Crystal record: Ta2Te8ICl (C2)

This crystal was modelled from TaTe4I (P-1) by replacing 50% of the I by Cl in an ordered pattern.

VASP relaxed the cell in rev-vdW-DF2, with PBE PAW potentials (Cl, Te, I, Ta_pv), a 450 eV cutoff, Gaussian smearing of 0.1 eV. That geometry also served for the hybrid HSE06+D3(BJ) (VASP) and mTASK (VASP). A copy was also relaxed with r2SCAN+D3(BJ) (VASP).

Computing times, on virtual CPUs of a shared Intel Xeon server
Method | k-points | One run
rev-vdW-DF2 (VASP) | 5×4×4 | 2.4 min on 4 CPUs
r2SCAN+D3(BJ) (VASP) | 5×4×4 | 3.2 min on 4 CPUs
mTASK (VASP) | 5×4×4 | 5.1 min on 2 CPUs
r2SCAN0 (VASP) | 3×3×3 | 20 min on 16 CPUs
HSE06+D3(BJ) (VASP) | 3×3×3 | 9.4 min on 16 CPUs
One run is the wall time to compute the 12-atom cell from scratch, at fixed geometry with those k-points, plus any analysis of its bands, orbitals and charges, which differs between methods.

Spin-orbit coupling is left out of the properties listed below, though the crystal holds I and Te. The formation energy's elemental references include the I2 molecule. mTASK is a more strongly nonlocal form of the meta-GGA TASK, made for the gaps of low-dimensional materials.

Monoclinic, C2 (No. 5), with a = 8.915 Å, b = 13.280 Å, c = 6.699 Å, β = 111.4°
Te 4c (0.424, 0.1701, 0.211), 4c (0.064, 0.3301, 0.282), 4c (0.252, 0.9194, 0.130), 4c (0.257, 0.0866, 0.633)
Cl 2a (0, 0.0700, 0)
I 2b (0, 0.9146, 1/2)
Ta 2a (0, 0.5006, 0), 2b (0, 0.5023, 1/2)

Property | rev-vdW-DF2 | HSE06+D3(BJ) | r2SCAN+D3(BJ) | mTASK
Band gap (eV) | 0.30 | 0.69 | 0.43 | 0.59
Formation energy (eV/atom) | −0.363 | n/a | −0.405 | n/a
Volume per atom (Å³) | 30.78 | n/a | 31.04 | n/a
Harmonic-mean electron mass (m_e) | 0.508 | n/a | 0.827 | n/a
Harmonic-mean hole mass (m_e) | 0.57 | n/a | 0.61 | n/a

In rev-vdW-DF2 the gap is indirect; the valence edge is mainly Te p and Ta d; the conduction edge is mainly Te p and Ta d. r2SCAN0 typically makes a semiconductor's gap 0.7 eV too wide. The hybrid r2SCAN0 in the program VASP disagrees on the band gap, giving 1.36 eV.